Tetragonal CoPtAgAl3 from first principles

CoPtAgAl3 was derived from CoPtNiAl3 (P4mm; itself made from NiAl by substitution) by replacing Ni by Ag.

The DFT code relaxed the cell in PBEsol, with the DFT code's soft PAW datasets, plane waves to 420 eV, Gaussian smearing of 0.1 eV. A copy was also relaxed with the machine-learned potential PET-OMat-S.

Computing times, on virtual CPUs of a shared Intel Xeon (Granite Rapids) server
Method | k-points | One run
PBEsol | 14×14×4 | 2.1 min on 2 CPUs
PET-OMat-S | n/a | under 1 s on 1 CPU
One run is the wall time to compute the 6-atom cell from scratch, at fixed geometry with those k-points, plus any analysis of its bands, orbitals and charges, which differs between methods.

The density of states is a broadened average over interpolated bands, and can be 20% or more from the value at the Fermi level itself. Bulk CoPtAgAl3 was computed with parallel spins. At its relaxed geometry under PBEsol, the lower of two antiparallel starts ends within 15 meV per magnetic atom, so the true order is left open.

The crystal is tetragonal, P4mm (No. 99), with a = 2.942 Å, c = 9.599 Å. Its sites are Al 1b (1/2, 1/2, 0.185), 1b (1/2, 1/2, 0.465), 1b (1/2, 1/2, 0.849); Co 1a (0, 0, 0.330); Ag 1a (0, 0, 0.655); Pt 1a (0, 0, 0.016).

Property | PBEsol | PET-OMat-S
Formation energy (eV/atom) | −0.541 | −0.526
Spin moment per atom (μB) | 0.10 | n/a
Volume per atom (Å³) | 13.85 | 14.33
Bulk modulus (GPa) | n/a | 133
Density of states at E_F (states/eV per atom) | 0.35 | n/a

It has no band gap in PBEsol. The force field EAM has no result, as it relaxes the crystal to another structure.

At 0 K, PET-OMat-S finds no imaginary vibration in a supercell of 24 atoms.